Relaxed structures: Ga5AlN6

In Ga5AlN6, every N atom was replaced by P, As or Sb. Each began in the structure of Ga5AlN6, and the atoms and the lattice relaxed within its symmetry.

Ga5AlP6 (R3), relaxed in PBEsol (VASP):
{"group": "R3", "cell": {"a": 6.646, "c": 18.971}, "sites": [["Al", "3a", 0, 0, 0.1668], ["Ga", "3a", 0, 0, 0.4996], ["Ga", "3a", 0, 0, 0.8333], ["Ga", "9b", 0.0002, 0.6663, 0.3331], ["P", "3a", 0, 0, 0.0418], ["P", "3a", 0, 0, 0.375], ["P", "3a", 0, 0, 0.7086], ["P", "9b", 0.0002, 0.6657, 0.2086]]}

Ga5AlAs6 (R3), relaxed in PBEsol (VASP):
{"group": "R3", "cell": {"a": 6.918, "c": 19.75}, "sites": [["Al", "3a", 0, 0, 0.1667], ["As", "3a", 0, 0, 0.0419], ["As", "3a", 0, 0, 0.375], ["As", "3a", 0, 0, 0.7086], ["As", "9b", 0.0002, 0.6661, 0.2085], ["Ga", "3a", 0, 0, 0.4997], ["Ga", "3a", 0, 0, 0.8333], ["Ga", "9b", 0, 0.6662, 0.3331]]}
